Relaxed structures: CdZn2O3

Films of CdZn2O3 with (100) faces were cut to different thicknesses. Each has the bulk's composition, and bare surfaces. Indices refer to the conventional cell of the ordered crystal (C2). The in-plane lattice was held at the bulk's, and all atoms relaxed.

CdZn2O3 (C2), relaxed in PBE (Quantum ESPRESSO):
{"group": "C2", "cell": {"a": 10.719, "b": 4.781, "c": 6.779, "beta": 108.53}, "sites": [["Cd", "4c", 0.1633, 0.1649, 0.8254], ["O", "4c", 0.0142, 0.8968, 0.2577], ["O", "4c", 0.1555, 0.4116, 0.0954], ["O", "4c", 0.1653, 0.4416, 0.5654], ["Zn", "2a", 0, 0.6668, 0], ["Zn", "2b", 0, 0.6688, 0.5], ["Zn", "4c", 0.1672, 0.1673, 0.3398]]}

The (100) surface of CdZn2O3 (C2), 5.1 Å film, relaxed in PBE (Quantum ESPRESSO):
12
Lattice="4.7812 0 0 0 6.7785 0 0 0 16.4047" pbc="T T F"
Cd 3.331 6.769 6.512
O 4.344 1.816 6.57
O 4.344 4.944 6.57
Zn 3.335 3.38 6.883
Zn 0.745 1.685 8.202
O 1.831 3.38 8.174
Zn 0.744 5.074 8.202
O 1.831 6.769 8.231
Zn 3.335 6.768 9.521
O 4.344 1.554 9.834
O 4.344 5.204 9.835
Cd 3.331 3.379 9.893

The (100) surface of CdZn2O3 (C2), 10.2 Å film, relaxed in PBE (Quantum ESPRESSO):
24
Lattice="4.7812 0 0 0 6.7785 0 0 0 21.4959" pbc="T T F"
O 4.393 4.961 6.5
O 4.364 1.807 6.62
Cd 3.335 6.764 6.621
Zn 3.396 3.404 6.87
O 1.86 3.39 8.104
Zn 0.777 5.094 8.108
Zn 0.783 1.679 8.185
O 1.87 6.776 8.293
O 4.308 5.181 9.714
Zn 3.156 0.034 9.88
O 4.481 1.563 9.912
Cd 3.137 3.318 9.957
Cd 0.746 5.127 11.539
O 2.09 0.102 11.584
Zn 0.765 1.631 11.615
O 1.917 3.263 11.782
O 4.26 1.668 13.203
Zn 3.173 6.765 13.311
Zn 3.168 3.35 13.387
O 4.251 5.054 13.392
Zn 1.005 5.04 14.626
Cd 0.945 1.68 14.875
O 1.974 6.637 14.876
O 2.002 3.483 14.996

The (100) surface of CdZn2O3 (C2), 15.3 Å film, relaxed in PBE (Quantum ESPRESSO):
36
Lattice="4.7812 0 0 0 6.7785 0 0 0 26.5871" pbc="T T F"
O 4.407 4.966 6.508
O 4.378 1.806 6.609
Cd 3.344 6.765 6.627
Zn 3.411 3.404 6.851
O 1.87 3.39 8.079
Zn 0.79 5.096 8.12
Zn 0.796 1.679 8.178
O 1.885 6.777 8.302
O 4.334 5.188 9.733
Zn 3.168 0.03 9.892
O 4.49 1.559 9.899
Cd 3.164 3.324 9.914
O 2.091 0.096 11.6
Zn 0.772 1.632 11.605
Cd 0.746 5.117 11.593
O 1.93 3.259 11.723
O 4.265 1.67 13.168
Zn 3.164 3.37 13.294
Zn 3.168 6.759 13.294
O 4.265 5.07 13.419
O 1.93 3.48 14.864
Cd 0.746 1.623 14.994
Zn 0.772 5.108 14.982
O 2.091 6.644 14.987
Cd 3.164 3.416 16.673
O 4.49 5.181 16.688
Zn 3.168 6.709 16.695
O 4.334 1.552 16.854
O 1.885 6.741 18.285
Zn 0.796 5.061 18.41
Zn 0.79 1.644 18.467
O 1.87 3.349 18.508
Zn 3.411 3.335 19.736
O 4.378 4.934 19.978
Cd 3.344 6.753 19.96
O 4.407 1.774 20.079
